Computed properties of NiCoS2 (P-4m2)

This crystal was built from MnCoS2 (P-4m2) by replacing Mn by Ni.

r2SCAN+rVV10: meta-GGA DFT (our DFT code), gave the structure
HSE06: hybrid DFT (our DFT code), at the r2SCAN+rVV10 geometry
rVV10: plane-wave DFT (our DFT code), relaxed for itself

Computing times, on virtual CPUs of a shared AMD EPYC server
Method | k-points | One run
r2SCAN+rVV10 (our DFT code) | 10×10×7 | 86 s on 1 CPU
rVV10 (our DFT code) | 10×10×7 | 60 s on 1 CPU
r2SCAN+SOC (VASP) | 10×10×7 | not given
LAK (VASP) | 10×10×7 | not given
HSE06 (our DFT code) | 10×10×7 | 2.7 min on 8 CPUs
RPA@PBEsol (VASP) | n/a | not given
One run is the wall time to compute the 4-atom cell from scratch, at fixed geometry with those k-points, plus any analysis of its bands, orbitals and charges, which differs between methods. The RPA's time for a cell covers about twenty starts of its program, on the primitive cell and several k-meshes, which count as one run.

r2SCAN+rVV10 tends to overstate a metal's moments. The formation energy's elemental references include the S8 molecule. HSE06 tends to make a metal's bands too wide and its moments too large, so a GGA is often nearer to measurement. The density of states is a broadened average over interpolated bands, and can be 20% or more from the value at the Fermi level itself. Bulk NiCoS2 was computed with parallel spins. At its relaxed geometry under rVV10, the lower of two antiparallel starts ends about 30 meV per magnetic atom lower, so the moment, gap and stability given are not the ground state's. That test may not hold for r2SCAN+rVV10, which finds much larger moments.

Property | r2SCAN+rVV10 | HSE06 | rVV10
Formation energy (eV/atom) | −0.422 | n/a | −0.393
Spin moment per atom (μB) | 0.55 | 0.72 | 0.27
Volume per atom (Å³) | 16.14 | n/a | 16.55
Density of states at E_F (states/eV per atom) | 0.68 | 0.32 | 1.19

It has no band gap in r2SCAN+rVV10, and the states at the Fermi level are mainly S p, Co d and Ni d. It has none in HSE06 either. Rev-vdW-DF2 in the program VASP disagrees on the spin moment per atom, giving 0.05 μB. Local-orbital LDA in the program CP2K has no result, as it didn't converge within the allowed steps. PBEsol+DMFT in the program w2dynamics has no result, as it moved more charge than its fixed density allows.

At 0 K, r2SCAN+rVV10 finds no imaginary vibration at the zone centre, though rVV10 finds it unstable against strain. The RPA's numerical error is about 5 meV per atom in a crystal with a clear gap and 15 in one without (40 in a magnetic metal), or at times three times that, so it doesn't resolve smaller differences. Its formation energies count from magnetic elements whose own energies can be 0.1 to 0.2 eV per atom off. In RPA@PBEsol (VASP), at the r2SCAN+rVV10 geometry and so with some strain energy, this crystal's formation energy from the elements is −0.316 eV/atom.

The crystal is tetragonal (P-4m2). Its primitive cell in extended XYZ format, in Å:
4
Lattice="3.6273 0 0 0 3.6273 0 0 0 4.908" pbc="T T T"
S 0 1.814 1.246
S 1.814 0 3.661
Ni 1.814 1.814 0
Co 0 0 0